Crystal record: Ir2TlGe2 (P-3m1)

Ir2TlGe2 was derived from Ir2TlSi2 (P-3m1; itself made from Co2AlSi2 by substitution) by replacing Si by Ge.

Method
The geometry is from PBEsol (our DFT code, 420 eV cutoff) under symmetry constraints. Values from the machine-learned potential PET-OMat-S follow a separate relaxation.

Computing times, on virtual CPUs of a shared Intel Xeon (Granite Rapids) server
Method | k-points | One run
PBEsol (our DFT code) | 10×10×8 | 68 s on 1 CPU
TPSS (VASP) | 10×10×8 | not given
PET-OMat-S | n/a | under 1 s on 1 CPU
One run is the wall time to compute the 5-atom cell from scratch, at fixed geometry with those k-points, plus any analysis of its bands, orbitals and charges, which differs between methods.

A machine-learned potential finds that this structure, once disturbed, distorts and gains at least 197 meV per atom. The density of states is a broadened average over interpolated bands, and can be 20% or more from the value at the Fermi level itself.

Structure
data_Ir2TlGe2
_symmetry_space_group_name_H-M 'P-3m1'
_symmetry_Int_Tables_number 164
_cell_length_a 4.606
_cell_length_b 4.606
_cell_length_c 4.891
_cell_angle_alpha 90
_cell_angle_beta 90
_cell_angle_gamma 120
loop_
_atom_site_label
_atom_site_fract_x
_atom_site_fract_y
_atom_site_fract_z
Ge1 0.3333 0.6667 0.3487
Ir1 0.6667 0.3333 0.1585
Tl1 0 0 0

Stability
At 0 K, PBEsol finds no imaginary vibration at the zone centre, though PET-OMat-S finds it unstable, with imaginary vibration in a supercell of 40 atoms (down to 69i cm⁻¹). In PBEsol it is unstable against its elements.

Properties
Property | PBEsol | PET-OMat-S
Formation energy (eV/atom) | 0.076 | 0.091
Volume per atom (Å³) | 17.98 | 18.82
Bulk modulus (GPa) | n/a | 133
Density of states at E_F (states/eV per atom) | 0.25 | n/a
Highest phonon at Γ (cm⁻¹) | 281 | 270

It has no band gap in PBEsol.